Relaxed structures: NiSb2

The outermost plane of Sb on both faces of a (100) film of NiSb2 was replaced by P, As or Pb. The film has 12 atoms in its cell. They relaxed, at the in-plane lattice that an earlier step gave it.

A (100) film of NiSb2, about 10 Å thick, relaxed in PBE (VASP):
12
Lattice="6.3692 0 0 0 3.8955 0 0 0 23.135" pbc="T T F"
Sb 1.035 1.948 6.582
Ni 3.143 1.948 7.886
Sb 5.505 1.948 8.766
Sb 2.21 0 9.055
Ni 6.357 0 10.305
Sb 4.043 0 11.387
Sb 0.859 1.948 11.748
Ni 3.172 1.948 12.83
Sb 5.394 1.948 14.08
Sb 2.32 0 14.369
Ni 6.328 0 15.249
Sb 4.219 0 16.553

A (100) film of NiSb2, about 10 Å thick, with P for the outermost Sb, relaxed in PBE (VASP):
12
Lattice="6.3692 0 0 0 3.8955 0 0 0 22.972" pbc="T T F"
P 1.189 1.948 6.972
Ni 3.137 1.948 7.821
Sb 5.555 1.948 8.636
Sb 2.117 0 8.949
Ni 6.307 0 10.247
Sb 3.988 0 11.267
Sb 0.804 1.948 11.705
Ni 3.123 1.948 12.725
Sb 5.301 1.948 14.023
Sb 2.37 0 14.335
Ni 6.322 0 15.151
P 4.373 0 16

A (100) film of NiSb2, about 10 Å thick, with As for the outermost Sb, relaxed in PBE (VASP):
12
Lattice="6.3692 0 0 0 3.8955 0 0 0 22.972" pbc="T T F"
As 1.13 1.948 6.806
Ni 3.147 1.948 7.822
Sb 5.534 1.948 8.662
Sb 2.147 0 8.955
Ni 6.327 0 10.241
Sb 4.008 0 11.281
Sb 0.823 1.948 11.691
Ni 3.142 1.948 12.731
Sb 5.331 1.948 14.017
Sb 2.35 0 14.31
Ni 6.331 0 15.15
As 4.315 0 16.166

A (100) film of NiSb2, about 10 Å thick, with Pb for the outermost Sb, relaxed in PBE (VASP):
12
Lattice="6.3692 0 0 0 3.8955 0 0 0 22.972" pbc="T T F"
Pb 1.075 1.948 6.32
Ni 3.185 1.948 7.87
Sb 5.53 1.948 8.708
Sb 2.147 0 8.944
Ni 6.344 0 10.259
Sb 4.011 0 11.264
Sb 0.827 1.948 11.708
Ni 3.16 1.948 12.713
Sb 5.331 1.948 14.028
Sb 2.345 0 14.264
Ni 0 0 15.101
Pb 4.26 0 16.652
